Trigonal CuAuTe2 from first principles

This crystal was modelled from CuSbSe2 (R-3m; itself made from SnSe by substitution) by replacing Se by Te, then replacing Sb by Au.

How was it computed?
Our DFT code relaxed the cell in PBEsol, with our DFT code's soft PAW datasets, plane waves to 420 eV, Gaussian smearing of 0.1 eV. A copy was also relaxed with the machine-learned potential PET-OMat-S and PBE (GPAW).

Computing times, on virtual CPUs of a shared Intel Xeon (Granite Rapids) server
Method | k-points | One run
PBEsol (our DFT code) | 10×10×10 | 78 s on 1 CPU
PBE (GPAW) | 10×10×10 | not given
r2SCAN+D3(BJ)-ATM+SOC (our DFT code) | 10×10×10 | 4.6 min on 2 CPUs
PET-OMat-S | n/a | under 1 s on 1 CPU
One run is the wall time to compute the 4-atom cell from scratch, at fixed geometry with those k-points, plus any analysis of its bands, orbitals and charges, which differs between methods.

A machine-learned potential finds that this structure, once disturbed, distorts and gains at least 61 meV per atom. The density of states is a broadened average over interpolated bands, and can be 20% or more from the value at the Fermi level itself. The Fermi velocity is from interpolated bands, which at times puts it 10 to 20% too low.

What does the calculation predict?
Property | PBEsol | PET-OMat-S | PBE
Formation energy (eV/atom) | 0.004 | 0.004 | −0.001
Volume per atom (Å³) | 21.40 | 22.51 | 22.59
Density of states at E_F (states/eV per atom) | 0.48 | n/a | 0.52
Highest phonon at Γ (cm⁻¹) | 146 | 126 | n/a
Mean Fermi velocity (10⁵ m/s) | 8.6 | n/a | 8.1

It has no band gap in PBEsol. Local-orbital WC in the program SIESTA disagrees on the formation energy, giving 0.133 eV/atom.

What is known of its stability?
At 0 K, PET-OMat-S finds it unstable, with imaginary vibration at the zone centre (down to 57i cm⁻¹).

Where are the atoms?
data_CuAuTe2
_symmetry_space_group_name_H-M 'R-3m'
_symmetry_Int_Tables_number 166
_cell_length_a 3.917
_cell_length_b 3.917
_cell_length_c 19.331
_cell_angle_alpha 90
_cell_angle_beta 90
_cell_angle_gamma 120
loop_
_atom_site_label
_atom_site_fract_x
_atom_site_fract_y
_atom_site_fract_z
Cu1 0 0 0
Te1 0 0 0.2562
Au1 0 0 0.5